FeIr6Pt (P4/mmm)

The starting structure is that of Ni3Fe (Pm-3m), with Ni replaced by Ir and half of the Fe replaced by Pt in one ordered arrangement.

We optimised the atoms and lattice with plane-wave PBE in VASP, keeping the symmetry. We then ran SCAN (VASP) on the result. For comparison we relaxed it with the machine-learned potential MACE-MPA-0.

Computing times, on virtual CPUs of a shared server
Method | k-points | One run
PBE (VASP) | 10×10×5 | 2 min on 4 CPUs
SCAN (VASP) | 10×10×5 | 7.4 min on 12 CPUs
MACE-MPA-0 | n/a | under 1 s on 1 CPU
One run is the wall time to compute the 8-atom cell from scratch, at fixed geometry with those k-points, plus any analysis of its bands, orbitals and charges, which differs between methods.

The density of states is a broadened average over interpolated bands, and can be 20% or more from the value at the Fermi level itself. Bulk FeIr6Pt was computed with parallel spins. At its relaxed geometry under PBE, one antiparallel start ends about 50 meV per magnetic atom higher, and no other order was tried.

The crystal is tetragonal (P4/mmm). Its primitive cell in extended XYZ format, in Å:
8
Lattice="3.8662 0 0 0 3.8662 0 0 0 7.6773" pbc="T T T"
Fe 0 0 0
Ir 1.933 1.933 0
Ir 1.933 0 1.863
Ir 0 1.933 1.863
Ir 1.933 1.933 3.839
Ir 1.933 0 5.815
Ir 0 1.933 5.815
Pt 0 0 3.839

Formation energy (eV/atom): PBE gives 0.024, MACE-MPA-0 gives 0.020
Spin moment per atom (μB): PBE gives 0.30, SCAN gives 0.37
Volume per atom (Å³): PBE gives 14.34, MACE-MPA-0 gives 14.33
Bulk modulus (GPa): MACE-MPA-0 gives 343
Density of states at E_F (states/eV per atom): PBE gives 1.23, SCAN gives 1.04

It has no band gap in PBE, and the states at the Fermi level are mainly Ir d.

At 0 K, MACE-MPA-0 finds no imaginary vibration in a supercell of 32 atoms. In PBE it is unstable against its elements.